Relaxed structures: Fe2CoNi

In Fe2CoNi, every Fe atom was replaced by Ru or Pd. Each began in the structure of Fe2CoNi, and the atoms and the lattice relaxed within its symmetry.

Pd2CoNi (P-6m2), held on the lattice of Fe2CoNi, spin-polarized, relaxed in PBEsol (VASP) (doubtful):
{"group": "P-6m2", "cell": {"a": 2.454, "c": 8.11}, "sites": [["Co", "1b", 0, 0, 0.5], ["Ni", "1a", 0, 0, 0], ["Pd", "2h", "1/3", "2/3", 0.2509]]}
